Ca6Ga2O (Fm-3m)

This crystal was derived from Ca6In2O (Fm-3m) by replacing In by Ga.

How was it computed?
The geometry is from r2SCAN (500 eV cutoff) under symmetry constraints. Values from the hybrid HSE06, PBEsol and the machine-learned potential SevenNet-l3i5 follow a separate relaxation.

Computing times, on virtual CPUs of a shared Intel Xeon server
Method | k-points | One run
r2SCAN | 6×6×6 | 58 s on 1 CPU
PBEsol | 6×6×6 | 31 s on 1 CPU
r2SCAN+D3(BJ)-ATM | 6×6×6 | 25 s on 1 CPU
HISS | 6×6×6 | 46 s on 8 CPUs
HSE06 | 6×6×6 | 40 s on 8 CPUs
SevenNet-l3i5 | n/a | under 1 s on 1 CPU
One run is the wall time to compute the 9-atom cell from scratch, at fixed geometry with those k-points, plus any analysis of its bands, orbitals and charges, which differs between methods.

A machine-learned potential finds that this structure, once disturbed, distorts and gains at least 24 meV per atom. HSE06 tends to make a metal's bands too wide and its moments too large, so a GGA is often nearer to measurement. The density of states is a broadened average over interpolated bands, and can be 20% or more from the value at the Fermi level itself.

Where are the atoms?
The crystal is cubic (Fm-3m). Its primitive cell in POSCAR format:
Ca6Ga2O
1.0
-3.4444 -4.8712 3.4444
3.4444 -4.8712 3.4444
0 0 6.8889
O Ca Ga
1 6 2
Direct
0 0 0
0.7561 0.2439 0.2439
0.2439 0.7561 0.7561
0.2439 0.7561 0.2439
0.7561 0.2439 0.7561
0.2439 0.2439 0.7561
0.7561 0.7561 0.2439
0.25 0.25 0.25
0.75 0.75 0.75

What does the calculation predict?
Property | r2SCAN | HSE06 | PBEsol | SevenNet-l3i5
Formation energy (eV/atom) | −0.900 | −0.804 | −0.842 | −0.835
Volume per atom (Å³) | 25.69 | 26.25 | 25.02 | 25.53
Bulk modulus (GPa) | n/a | n/a | n/a | 33
Density of states at E_F (states/eV per atom) | 1.02 | 0.89 | 1.09 | n/a
Highest phonon at Γ (cm⁻¹) | n/a | 308 | 319 | 273

It has no band gap in r2SCAN, and the states at the Fermi level are mainly Ga p and Ca d. It has none in HISS or HSE06 either.

What is known of its stability?
At 0 K, r2SCAN finds almost no stiffness against one strain.